Relaxed structures: BaBrI

One point defect at a time was put into a sheet of BaBrI: Br vacancy; I vacancy. The perfect cell has 36 atoms. Its lattice was held, and the atoms relaxed.

A neutral Br vacancy in a sheet of BaBrI, 36-atom cell, spin-polarized, relaxed in PBEsol (GPAW):
35
Lattice="14.9279 -8.6186 0 0 17.2372 0 0 0 16.7861" pbc="T T F"
Br 7.453 -4.303 6.738
Br 7.475 4.316 6.738
Br 0 8.606 6.738
Br 12.478 -4.354 6.765
Br 4.918 -0.011 6.765
Br 9.952 0 6.751
Br 2.449 4.264 6.765
Br 12.46 4.365 6.765
Br 4.976 8.619 6.751
Br 10.01 8.608 6.765
Br 2.468 12.984 6.765
Ba 9.945 -5.742 8.182
Ba 12.443 -1.458 8.185
Ba 7.444 -1.428 8.185
Ba 4.982 2.877 8.182
Ba 9.969 2.886 8.185
Ba 2.485 7.161 8.185
Ba 7.484 7.19 8.185
Ba 0 11.484 8.182
Ba 4.959 11.505 8.185
Ba 2.44 -1.409 8.275
Ba 0 2.818 8.275
Ba 12.487 7.21 8.275
I 9.938 -2.869 10.024
I 7.475 1.447 10.024
I 12.443 1.422 10.024
I 4.99 5.75 10.024
I 2.484 10.041 10.024
I 7.453 10.065 10.024
I 12.385 -7.151 10.106
I 4.968 -2.868 10.053
I 2.543 1.468 10.106
I 0 5.737 10.053
I 9.959 5.75 10.053
I 0 14.301 10.106

A neutral I vacancy in a sheet of BaBrI, 36-atom cell, spin-polarized, relaxed in PBEsol (GPAW):
35
Lattice="14.9279 -8.6186 0 0 17.2372 0 0 0 16.7861" pbc="T T F"
Br 5.124 -0.086 6.518
Br 2.488 4.48 6.518
Br 14.78 8.533 6.518
Br 12.383 -4.276 6.768
Br 7.521 4.342 6.768
Br 2.488 12.862 6.768
Br 10.01 0.004 6.874
Br 14.895 0.048 6.874
Br 12.414 4.257 6.874
Br 9.894 8.623 6.874
Br 5.009 8.667 6.874
Br 7.49 12.875 6.874
Ba 2.488 -1.329 7.876
Ba 0.093 2.819 7.876
Ba 4.883 2.819 7.876
Ba 7.485 -1.449 8.216
Ba 2.488 7.206 8.216
Ba 12.419 7.17 8.216
Ba 9.991 -5.76 8.342
Ba 12.472 -1.463 8.342
Ba 9.913 2.858 8.342
Ba 7.432 7.155 8.342
Ba 0.007 11.533 8.342
Ba 4.969 11.533 8.342
I 12.67 -7.151 9.976
I 4.834 -2.689 9.976
I 7.234 1.468 9.976
I 0.088 5.531 9.976
I 4.888 5.531 9.976
I 0.142 14.548 9.976
I 9.934 -2.863 10.157
I 12.44 1.436 10.177
I 9.97 5.756 10.157
I 2.488 10.035 10.157
I 7.464 10.055 10.177
